Computed properties of AgCu2InS4 (I-42m)

AgCu2InS4 was modelled from AgCu2GaS4 (I-42m) by replacing Ga by In.

How was it computed?
Our DFT code relaxed the cell in r2SCAN, with our DFT code's soft PAW datasets, plane waves to 500 eV, Gaussian smearing of 0.1 eV. A copy was also relaxed with PBEsol (our DFT code).

Computing times, on virtual CPUs of a shared AMD EPYC server
Method | k-points | One run
r2SCAN (our DFT code) | 10×10×10 | 2.3 min on 1 CPU
PBEsol (our DFT code) | 10×10×10 | 99 s on 1 CPU
r2SCAN+D3(BJ) (VASP) | 10×10×10 | not given
HSE06 (our DFT code) | 8×8×8 | 89 s on 12 CPUs
HSE12s (our DFT code) | 8×8×8 | 70 s on 12 CPUs
PBEsol+DMFT (w2dynamics) | 6×6×6 | not given
One run is the wall time to compute the 8-atom cell from scratch, at fixed geometry with those k-points, plus any analysis of its bands, orbitals and charges, which differs between methods. DMFT's k-points and times are for primitive cells, which can have fewer atoms, and one run covers its bands and all the iterations of its loop.

The formation energy's elemental references include the S8 molecule. The resistivity is only the part that phonons cause in a perfect, ordered crystal, by the Boltzmann equation with harmonic phonons and no thermal expansion. In tests, half of 74 compounds measured 1.1 to 2 times r2SCAN's value, or 1.2 to 2.1 times PBEsol's, in part from their defects. A quarter measured more, carbides often several times as much, and a few about a third less than was computed. The mean over directions is the inverse of the mean conductivity, and is near a polycrystal's value.

Where are the atoms?
{"space_group": "I-42m (No. 121)", "abc_angstrom": [5.49, 5.49, 10.905], "angles": [90, 90, 90], "sites": [["S", "8i", 0.2497, 0.2497, 0.1413], ["Cu", "4d", 0, 0.5, 0.25], ["In", "2b", 0, 0, 0.5], ["Ag", "2a", 0, 0, 0]]}

What is known of its stability?
At 0 K, r2SCAN finds no imaginary vibration in a supercell of 64 atoms.

What does the calculation predict?
Property | Method and value
Formation energy (eV/atom) | r2SCAN gives −0.402, PBEsol gives −0.306
Volume per atom (Å³) | r2SCAN gives 20.54, PBEsol gives 19.97
Resistivity from phonons at 300 K (mean over directions), in μΩ cm | r2SCAN gives 39.0, PBEsol gives 36.8
Bulk modulus (GPa) | PBEsol gives 80

It has no band gap in r2SCAN, and the states at the Fermi level are mainly S p and Cu d. It has none in HSE06 or HSE12s either. Dynamical mean-field theory (PBEsol+DMFT in w2dynamics; U = 9.4 eV and J = 0.98 eV on Cu d; a static U of 3 eV on S p) describes the paramagnet at 600 K. Such results depend on U and J, and some true Mott insulators stay metals. The paramagnet is a Fermi liquid. It has a mass enhancement of 1.0 and no large unscreened d moment.